Crystal record: Zr4PdAu (Cmmm)

This crystal was derived from Pt2Pd (I4/mmm) by replacing 50% of the Pd by Au in an ordered pattern, then replacing Pt by Zr.

Structure relaxed by r2SCAN in our DFT code. Relaxed separately: the hybrid HSE06 (our DFT code), PBEsol (our DFT code) and the machine-learned potential SevenNet-0.

Computing times, on virtual CPUs of a shared AMD EPYC server
Method | k-points | One run
r2SCAN (our DFT code) | 9×9×9 | 82 s on 1 CPU
PBEsol (our DFT code) | 9×9×9 | 54 s on 1 CPU
r2SCAN+SOC (our DFT code) | 9×9×9 | 1.7 min on 2 CPUs
OFR2 (VASP) | 9×9×9 | not given
HSE06 (our DFT code) | 7×7×7 | 50 s on 6 CPUs
SevenNet-0 | n/a | under 1 s on 1 CPU
One run is the wall time to compute the 6-atom cell from scratch, at fixed geometry with those k-points, plus any analysis of its bands, orbitals and charges, which differs between methods.

The cell's proportions changed by 23% as it relaxed. HSE06 tends to make a metal's bands too wide and its moments too large, so a GGA is often nearer to measurement. The density of states is a broadened average over interpolated bands, and can be 20% or more from the value at the Fermi level itself.

The crystal is orthorhombic (Cmmm). Its primitive cell in extended XYZ format, in Å:
6
Lattice="1.6303 1.6303 -5.8172 1.6302 1.6302 5.8173 3.2617 -3.2617 0" pbc="T T T"
Au 0 0 0
Pd 3.261 -0.001 0
Zr 1.63 1.63 -1.843
Zr 3.261 -0.001 3.969
Zr 3.261 -0.001 -3.969
Zr 1.63 1.63 1.843

Property | r2SCAN | HSE06 | PBEsol | SevenNet-0
Formation energy (eV/atom) | −0.479 | −0.506 | −0.461 | −0.442
Volume per atom (Å³) | 20.62 | 20.57 | 20.00 | 20.91
Bulk modulus (GPa) | n/a | 128 | 132 | 125
Density of states at E_F (states/eV per atom) | 0.58 | 0.42 | 0.66 | n/a
Shear modulus (GPa) | n/a | 54 | 42 | 24
Debye temperature from elasticity (K) | n/a | 298 | 262 | 202
Highest phonon at Γ (cm⁻¹) | 219 | 231 | 218 | 202

It has no band gap in r2SCAN, and the states at the Fermi level are mainly Zr d. It has none in HSE06 either.

At 0 K, r2SCAN finds no imaginary vibration at the zone centre, though HSE06 finds a vibration that is very soft or unstable.